Computed properties of CrMn2Co (P4/mmm)

The starting structure is a calculated one from the Alexandria database (agm003185982).

Structure relaxed by PBEsol in our DFT code. Relaxed separately: the machine-learned potential MACE-MPA-0.

Computing times, on virtual CPUs of a shared AMD EPYC server
Method | k-points | One run
PBEsol (our DFT code) | 14×14×7 | 39 s on 1 CPU
r2SCAN (VASP) | 14×14×7 | not given
MACE-MPA-0 | n/a | under 1 s on 1 CPU
PBEsol+DMFT (w2dynamics) | 12×12×6 | not given
One run is the wall time to compute the 4-atom cell from scratch, at fixed geometry with those k-points, plus any analysis of its bands, orbitals and charges, which differs between methods. DMFT's k-points and times are for primitive cells, which can have fewer atoms, and one run covers its bands and all the iterations of its loop.

The formation energy's elemental references include antiferromagnetic fcc Mn. Bulk CrMn2Co was computed with parallel spins. At its relaxed geometry under PBEsol, one antiparallel start ends about 60 meV per magnetic atom higher, and no other order was tried.

The crystal is tetragonal (P4/mmm). Its primitive cell in extended XYZ format, in Å:
4
Lattice="2.849 0 0 0 2.849 0 0 0 5.5339" pbc="T T T"
Cr 0 0 0
Mn 1.425 1.425 1.37
Mn 1.425 1.425 4.164
Co 0 0 2.767

At 0 K, PBEsol finds no imaginary vibration at the zone centre.

Property | Method and value
Formation energy (eV/atom) | MACE-MPA-0 gives −0.028
Volume per atom (Å³) | MACE-MPA-0 gives 12.20
Bulk modulus (GPa) | MACE-MPA-0 gives 148

The hybrid HSE06 in our DFT code has no result, as its electronic state failed the program's own checks. The force field MEAM has no result, as it relaxes the parent to another structure. Dynamical mean-field theory (PBEsol+DMFT in w2dynamics; U = 7.3 eV and J = 0.88 eV on Co d; U = 4.5 eV and J = 0.7 eV on Cr d; U = 6 eV and J = 0.76 eV on Mn d) describes the paramagnet at 600 K. Such results depend on U and J. The paramagnet is a metal whose quasiparticles are damped, so its mass enhancement is rough. It has a mass enhancement of 3.1 and unscreened d moments of up to 1.6 μB.